Relaxed structures: Pd8Sn2Bi

A uniaxial stress strained Pd8Sn2Bi along [100]. Positive strain is tensile. Indices refer to the conventional cell of the ordered crystal (C2/m). The atoms and the rest of the lattice relaxed, so that the only stress is the imposed one.

Pd8Sn2Bi (C2/m), relaxed in HISS:
{"group": "C2/m", "cell": {"a": 14.699, "b": 4.144, "c": 6.445, "beta": 109.45}, "sites": [["Bi", "2a", 0, 0, 0], ["Pd", "4i", 0.0307, 0.5, 0.7406], ["Pd", "4i", 0.0946, 0, 0.4605], ["Pd", "4i", 0.1705, 0.5, 0.2437], ["Pd", "4i", 0.1733, 0, 0.9291], ["Sn", "4i", 0.1989, 0.5, 0.6718]]}

Pd8Sn2Bi (C2/m), relaxed in HSE06:
{"group": "C2/m", "cell": {"a": 14.745, "b": 4.118, "c": 6.466, "beta": 108.7}, "sites": [["Bi", "2a", 0, 0, 0], ["Pd", "4i", 0.032, 0.5, 0.7369], ["Pd", "4i", 0.0937, 0, 0.4629], ["Pd", "4i", 0.1672, 0.5, 0.2401], ["Pd", "4i", 0.1742, 0, 0.929], ["Sn", "4i", 0.2015, 0.5, 0.6705]]}

Pd8Sn2Bi (C2/m), -1.6% uniaxial strain along [100], relaxed in r2SCAN:
{"group": "C2/m", "cell": {"a": 14.564, "b": 4.125, "c": 6.508, "beta": 107.86}, "sites": [["Bi", "2a", 0, 0, 0], ["Pd", "4i", 0.0324, 0.5, 0.731], ["Pd", "4i", 0.0938, 0, 0.4667], ["Pd", "4i", 0.1639, 0.5, 0.2378], ["Pd", "4i", 0.1756, 0, 0.9282], ["Sn", "4i", 0.205, 0.5, 0.6691]]}

Pd8Sn2Bi (C2/m), -1.6% uniaxial strain along [100], relaxed in PBEsol:
{"group": "C2/m", "cell": {"a": 14.366, "b": 4.101, "c": 6.455, "beta": 107.66}, "sites": [["Bi", "2a", 0, 0, 0], ["Pd", "4i", 0.0341, 0.5, 0.7286], ["Pd", "4i", 0.0941, 0, 0.4658], ["Pd", "4i", 0.1596, 0.5, 0.2294], ["Pd", "4i", 0.1764, 0, 0.9261], ["Sn", "4i", 0.2082, 0.5, 0.6661]]}

Pd8Sn2Bi (C2/m), -1.6% uniaxial strain along [100], relaxed in HSE06:
{"group": "C2/m", "cell": {"a": 14.506, "b": 4.17, "c": 6.495, "beta": 109.36}, "sites": [["Bi", "2a", 0, 0, 0], ["Pd", "4i", 0.0315, 0.5, 0.7369], ["Pd", "4i", 0.0954, 0, 0.4612], ["Pd", "4i", 0.1671, 0.5, 0.2384], ["Pd", "4i", 0.1744, 0, 0.9273], ["Sn", "4i", 0.2018, 0.5, 0.6687]]}

Pd8Sn2Bi (C2/m), -0.8% uniaxial strain along [100], relaxed in r2SCAN:
{"group": "C2/m", "cell": {"a": 14.683, "b": 4.105, "c": 6.496, "beta": 107.76}, "sites": [["Bi", "2a", 0, 0, 0], ["Pd", "4i", 0.0326, 0.5, 0.7314], ["Pd", "4i", 0.093, 0, 0.4669], ["Pd", "4i", 0.1643, 0.5, 0.2388], ["Pd", "4i", 0.1753, 0, 0.9288], ["Sn", "4i", 0.2044, 0.5, 0.6698]]}

Pd8Sn2Bi (C2/m), -0.8% uniaxial strain along [100], relaxed in PBEsol:
{"group": "C2/m", "cell": {"a": 14.484, "b": 4.081, "c": 6.442, "beta": 107.54}, "sites": [["Bi", "2a", 0, 0, 0], ["Pd", "4i", 0.0342, 0.5, 0.7292], ["Pd", "4i", 0.0933, 0, 0.4661], ["Pd", "4i", 0.16, 0.5, 0.2304], ["Pd", "4i", 0.1761, 0, 0.9267], ["Sn", "4i", 0.2076, 0.5, 0.6667]]}

Pd8Sn2Bi (C2/m), -0.8% uniaxial strain along [100], relaxed in HSE06:
{"group": "C2/m", "cell": {"a": 14.623, "b": 4.145, "c": 6.478, "beta": 108.99}, "sites": [["Bi", "2a", 0, 0, 0], ["Pd", "4i", 0.0317, 0.5, 0.7369], ["Pd", "4i", 0.0945, 0, 0.4621], ["Pd", "4i", 0.1672, 0.5, 0.2392], ["Pd", "4i", 0.1743, 0, 0.9282], ["Sn", "4i", 0.2017, 0.5, 0.6696]]}

Pd8Sn2Bi (C2/m), +0.8% uniaxial strain along [100], relaxed in r2SCAN:
{"group": "C2/m", "cell": {"a": 14.923, "b": 4.07, "c": 6.479, "beta": 107.91}, "sites": [["Bi", "2a", 0, 0, 0], ["Pd", "4i", 0.0333, 0.5, 0.7324], ["Pd", "4i", 0.0915, 0, 0.4666], ["Pd", "4i", 0.165, 0.5, 0.2401], ["Pd", "4i", 0.1749, 0, 0.9296], ["Sn", "4i", 0.2035, 0.5, 0.6706]]}

Pd8Sn2Bi (C2/m), +0.8% uniaxial strain along [100], relaxed in PBEsol:
{"group": "C2/m", "cell": {"a": 14.72, "b": 4.043, "c": 6.424, "beta": 107.59}, "sites": [["Bi", "2a", 0, 0, 0], ["Pd", "4i", 0.0346, 0.5, 0.7302], ["Pd", "4i", 0.0917, 0, 0.4662], ["Pd", "4i", 0.1606, 0.5, 0.2318], ["Pd", "4i", 0.1758, 0, 0.9275], ["Sn", "4i", 0.2065, 0.5, 0.6674]]}

Pd8Sn2Bi (C2/m), +0.8% uniaxial strain along [100], relaxed in HSE06:
{"group": "C2/m", "cell": {"a": 14.86, "b": 4.099, "c": 6.459, "beta": 108.66}, "sites": [["Bi", "2a", 0, 0, 0], ["Pd", "4i", 0.0324, 0.5, 0.7371], ["Pd", "4i", 0.0929, 0, 0.4631], ["Pd", "4i", 0.1675, 0.5, 0.2411], ["Pd", "4i", 0.174, 0, 0.9294], ["Sn", "4i", 0.2012, 0.5, 0.6711]]}

Pd8Sn2Bi (C2/m), +1.6% uniaxial strain along [100], relaxed in r2SCAN:
{"group": "C2/m", "cell": {"a": 15.041, "b": 4.053, "c": 6.474, "beta": 108.05}, "sites": [["Bi", "2a", 0, 0, 0], ["Pd", "4i", 0.0338, 0.5, 0.7328], ["Pd", "4i", 0.0908, 0, 0.4662], ["Pd", "4i", 0.1654, 0.5, 0.2406], ["Pd", "4i", 0.1748, 0, 0.9298], ["Sn", "4i", 0.2031, 0.5, 0.6708]]}

Pd8Sn2Bi (C2/m), +1.6% uniaxial strain along [100], relaxed in PBEsol:
{"group": "C2/m", "cell": {"a": 14.837, "b": 4.026, "c": 6.419, "beta": 107.71}, "sites": [["Bi", "2a", 0, 0, 0], ["Pd", "4i", 0.035, 0.5, 0.7306], ["Pd", "4i", 0.091, 0, 0.4659], ["Pd", "4i", 0.1609, 0.5, 0.2323], ["Pd", "4i", 0.1757, 0, 0.9277], ["Sn", "4i", 0.2061, 0.5, 0.6676]]}

Pd8Sn2Bi (C2/m), +1.6% uniaxial strain along [100], relaxed in HISS:
{"group": "C2/m", "cell": {"a": 14.929, "b": 4.1, "c": 6.431, "beta": 109.16}, "sites": [["Bi", "2a", 0, 0, 0], ["Pd", "4i", 0.0314, 0.5, 0.7409], ["Pd", "4i", 0.0931, 0, 0.4616], ["Pd", "4i", 0.1712, 0.5, 0.2462], ["Pd", "4i", 0.1732, 0, 0.9305], ["Sn", "4i", 0.1985, 0.5, 0.6735]]}

Pd8Sn2Bi (C2/m), +1.6% uniaxial strain along [100], relaxed in HSE06:
{"group": "C2/m", "cell": {"a": 14.978, "b": 4.077, "c": 6.456, "beta": 108.64}, "sites": [["Bi", "2a", 0, 0, 0], ["Pd", "4i", 0.0328, 0.5, 0.7373], ["Pd", "4i", 0.0923, 0, 0.4633], ["Pd", "4i", 0.1678, 0.5, 0.2422], ["Pd", "4i", 0.1739, 0, 0.9299], ["Sn", "4i", 0.201, 0.5, 0.6717]]}

Pd8Sn2Bi (C2/m), +1.6% uniaxial strain along [100], other dimensions held, relaxed in r2SCAN:
{"group": "C2/m", "cell": {"a": 15.041, "b": 4.087, "c": 6.497, "beta": 108.06}, "sites": [["Bi", "2a", 0, 0, 0], ["Pd", "4i", 0.033, 0.5, 0.7326], ["Pd", "4i", 0.0911, 0, 0.4665], ["Pd", "4i", 0.1666, 0.5, 0.2426], ["Pd", "4i", 0.1746, 0, 0.9303], ["Sn", "4i", 0.2023, 0.5, 0.6717]]}

Pd8Sn2Bi (C2/m), +1.6% uniaxial strain along [100], other dimensions held, relaxed in PBEsol:
{"group": "C2/m", "cell": {"a": 14.837, "b": 4.061, "c": 6.441, "beta": 107.78}, "sites": [["Bi", "2a", 0, 0, 0], ["Pd", "4i", 0.0344, 0.5, 0.7305], ["Pd", "4i", 0.0913, 0, 0.4661], ["Pd", "4i", 0.1618, 0.5, 0.2337], ["Pd", "4i", 0.1756, 0, 0.9281], ["Sn", "4i", 0.2055, 0.5, 0.6682]]}

Pd8Sn2Bi (C2/m), +1.6% uniaxial strain along [100], other dimensions held, relaxed in HSE06:
{"group": "C2/m", "cell": {"a": 14.979, "b": 4.121, "c": 6.477, "beta": 109.06}, "sites": [["Bi", "2a", 0, 0, 0], ["Pd", "4i", 0.0319, 0.5, 0.738], ["Pd", "4i", 0.0927, 0, 0.4624], ["Pd", "4i", 0.1697, 0.5, 0.2441], ["Pd", "4i", 0.1736, 0, 0.93], ["Sn", "4i", 0.1996, 0.5, 0.6722]]}
